Relaxed structures: K3P

In K3P, every P atom was replaced by As or Sb. Each began in the structure of K3P, and the atoms and the lattice relaxed within its symmetry.

K3P (P63/mmc), relaxed in HSE06 (VASP):
{"group": "P6_3/mmc", "cell": {"a": 5.693, "c": 10.072}, "sites": [["K", "2b", 0, 0, 0.25], ["K", "4f", "1/3", "2/3", 0.5797], ["P", "2c", "1/3", "2/3", 0.25]]}

K3P (P63/mmc), relaxed in BEEF-vdW (VASP):
{"group": "P6_3/mmc", "cell": {"a": 5.794, "c": 10.238}, "sites": [["K", "2b", 0, 0, 0.25], ["K", "4f", "1/3", "2/3", 0.578], ["P", "2c", "1/3", "2/3", 0.25]]}

K3As (P63/mmc), relaxed in HSE06 (VASP):
{"group": "P6_3/mmc", "cell": {"a": 5.811, "c": 10.293}, "sites": [["As", "2c", "1/3", "2/3", 0.25], ["K", "2b", 0, 0, 0.25], ["K", "4f", "1/3", "2/3", 0.5801]]}

K3As (P63/mmc), relaxed in r2SCAN (VASP):
{"group": "P6_3/mmc", "cell": {"a": 5.792, "c": 10.247}, "sites": [["As", "2c", "1/3", "2/3", 0.25], ["K", "2b", 0, 0, 0.25], ["K", "4f", "1/3", "2/3", 0.581]]}

K3As (P63/mmc), relaxed in BEEF-vdW (VASP):
{"group": "P6_3/mmc", "cell": {"a": 5.933, "c": 10.501}, "sites": [["As", "2c", "1/3", "2/3", 0.25], ["K", "2b", 0, 0, 0.25], ["K", "4f", "1/3", "2/3", 0.5784]]}

K3Sb (P63/mmc), relaxed in HSE06 (VASP):
{"group": "P6_3/mmc", "cell": {"a": 6.086, "c": 10.805}, "sites": [["K", "2b", 0, 0, 0.25], ["K", "4f", "1/3", "2/3", 0.5818], ["Sb", "2c", "1/3", "2/3", 0.25]]}

K3Sb (P63/mmc), relaxed in BEEF-vdW (VASP):
{"group": "P6_3/mmc", "cell": {"a": 6.189, "c": 10.986}, "sites": [["K", "2b", 0, 0, 0.25], ["K", "4f", "1/3", "2/3", 0.5808], ["Sb", "2c", "1/3", "2/3", 0.25]]}

K3As (P63/mmc), held on the lattice of K3P, relaxed in HSE06 (VASP):
{"group": "P6_3/mmc", "cell": {"a": 5.691, "c": 10.068}, "sites": [["As", "2c", "1/3", "2/3", 0.25], ["K", "2b", 0, 0, 0.25], ["K", "4f", "1/3", "2/3", 0.5812]]}

K3As (P63/mmc), held on the lattice of K3P, relaxed in r2SCAN (VASP):
{"group": "P6_3/mmc", "cell": {"a": 5.676, "c": 10.037}, "sites": [["As", "2c", "1/3", "2/3", 0.25], ["K", "2b", 0, 0, 0.25], ["K", "4f", "1/3", "2/3", 0.5822]]}

K3As (P63/mmc), held on the lattice of K3P, relaxed in BEEF-vdW (VASP):
{"group": "P6_3/mmc", "cell": {"a": 5.795, "c": 10.238}, "sites": [["As", "2c", "1/3", "2/3", 0.25], ["K", "2b", 0, 0, 0.25], ["K", "4f", "1/3", "2/3", 0.5797]]}
